Relaxed structures: MgZnS2

In MgZnS2, a fraction x of the Zn atoms was replaced by Cd. Every composition used one cell of 8 atoms with 2 of these sites, and the atoms and the lattice relaxed.

MgZnS2 (I-42d), relaxed in LDA+U:
{"group": "I-42d", "cell": {"a": 5.473, "c": 10.852}, "sites": [["Mg", "4a", 0, 0, 0], ["S", "8d", 0.2336, 0.75, 0.625], ["Zn", "4b", 0, 0, 0.5]]}

Mg2ZnCdS4 (I-4), relaxed in LDA+U:
{"group": "I-4", "cell": {"a": 5.559, "c": 11.147}, "sites": [["Cd", "2d", 0, 0.5, 0.75], ["Mg", "2a", 0, 0, 0], ["Mg", "2c", 0, 0.5, 0.25], ["S", "8g", 0.2357, 0.2477, 0.3811], ["Zn", "2b", 0, 0, 0.5]]}

MgCdS2 (I-42d), relaxed in LDA+U:
{"group": "I-42d", "cell": {"a": 5.662, "c": 11.386}, "sites": [["Cd", "4b", 0, 0, 0.5], ["Mg", "4a", 0, 0, 0], ["S", "8d", 0.2384, 0.75, 0.125]]}
